Monoclinic Rh2CuAl8 from first principles

The starting structure is a calculated one from the Alexandria database (agm005904654).

The geometry is from r2SCAN (our DFT code, 500 eV cutoff) under symmetry constraints. Single-point runs followed with the hybrid HISS (our DFT code). Values from PBEsol (our DFT code) and the machine-learned potential PET-MAD-S 1.6 follow a separate relaxation.

Computing times, on virtual CPUs of a shared AMD EPYC server
Method | k-points | One run
r2SCAN (our DFT code) | 7×7×9 | 2 min on 1 CPU
r2SCAN (VASP) | 7×7×9 | not given
PBEsol (our DFT code) | 7×7×9 | 67 s on 1 CPU
OFR2 (VASP) | 7×7×9 | not given
r2SCAN+SOC (our DFT code) | 7×7×9 | 1.8 min on 2 CPUs
HISS (our DFT code) | 7×7×9 | 64 s on 8 CPUs
HSE06 (our DFT code) | 7×7×9 | 73 s on 8 CPUs
PET-MAD-S 1.6 | n/a | under 1 s on 1 CPU
One run is the wall time to compute the 11-atom cell from scratch, at fixed geometry with those k-points, plus any analysis of its bands, orbitals and charges, which differs between methods.

HISS tends to make a metal's bands too wide and its moments too large, so a GGA is often nearer to measurement. HISS is a doubly range-separated hybrid on PBE, with exact exchange only at middle range. The density of states is a broadened average over interpolated bands, and can be 20% or more from the value at the Fermi level itself.

{"space_group": "C2/m (No. 12)", "abc_angstrom": [6.943, 13.569, 4.695], "angles": [90, 132.03, 90], "sites": [["Al", "4h", 0, 0.1033, 0.5], ["Al", "4i", 0.5753, 0, 0.324], ["Al", "8j", 0.2535, 0.1777, 0.2469], ["Cu", "2a", 0, 0, 0], ["Rh", "4g", 0, 0.3391, 0]]}

Property | r2SCAN | PBEsol | PET-MAD-S 1.6 | HISS
Formation energy (eV/atom) | −0.485 | −0.462 | −0.475 | n/a
Volume per atom (Å³) | 14.94 | 14.92 | 14.96 | n/a
Bulk modulus (GPa) | n/a | 127 | 115 | n/a
Density of states within 0.4 eV of E_F (states/eV per atom) | 0.27 | 0.30 | n/a | 0.23
Shear modulus (GPa) | n/a | 53 | 43 | n/a
Debye temperature from elasticity (K) | n/a | 446 | 402 | n/a
Highest phonon at Γ (cm⁻¹) | n/a | 531 | 506 | n/a

It has no band gap in r2SCAN. It has none in HISS or HSE06 either.

At 0 K, PBEsol finds no imaginary vibration at the zone centre.